Monoclinic WHfTe4 from first principles

This crystal was built from WVTe4 (Cm) by replacing V by Hf.

We optimised the atoms and lattice with plane-wave r2SCAN+rVV10 in our DFT code, keeping the symmetry. We then ran the hybrid HSE06 (our DFT code) and r2SCAN-L (VASP) on the result. For comparison we relaxed it with rVV10 (our DFT code).

Computing times, on virtual CPUs of a shared AMD EPYC server
Method | k-points | One run
r2SCAN+rVV10 (our DFT code) | 11×7×11 | 3.5 min on 2 CPUs
r2SCAN+rVV10 (VASP) | 11×7×11 | not given
rVV10 (our DFT code) | 11×7×11 | 3.9 min on 1 CPU
r2SCAN+SOC (our DFT code) | 11×7×11 | 3.5 min on 6 CPUs
r2SCAN-L (VASP) | 11×7×11 | not given
HSE03 (our DFT code) | 9×6×9 | 2 min on 12 CPUs
HSE06 (our DFT code) | 9×6×9 | 2.1 min on 12 CPUs
One run is the wall time to compute the 6-atom cell from scratch, at fixed geometry with those k-points, plus any analysis of its bands, orbitals and charges, which differs between methods.

HSE06 tends to make a metal's bands too wide and its moments too large, so a GGA is often nearer to measurement. r2SCAN-L is an orbital-free form of r2SCAN, which takes the density's Laplacian in place of the kinetic energy density. The density of states is a broadened average over interpolated bands, and can be 20% or more from the value at the Fermi level itself.

The crystal is monoclinic (Cm). Its primitive cell in POSCAR format:
WHfTe4
1.0
0 3.5817 0
-1.9532 0 6.4498
7.2651 -1.7909 -0.7497
Hf Te W
1 4 1
Direct
0.0003 0.9885 0.0007
0.9003 0.5096 0.8006
0.6125 0.8288 0.225
0.3512 0.9898 0.7023
0.1568 0.396 0.3136
0.5106 0.3738 0.0212

Property | Method and value
Formation energy (eV/atom) | r2SCAN+rVV10 gives −0.357, rVV10 gives −0.230
Volume per atom (Å³) | r2SCAN+rVV10 gives 27.10, rVV10 gives 28.15
Density of states at E_F (states/eV per atom) | r2SCAN+rVV10 gives 0.61, HSE06 gives 0.48, rVV10 gives 0.69, r2SCAN-L gives 0.67

It has no band gap in r2SCAN+rVV10, and the states at the Fermi level are mainly Te p, W d and Hf d. It has none in HSE03 or HSE06 either.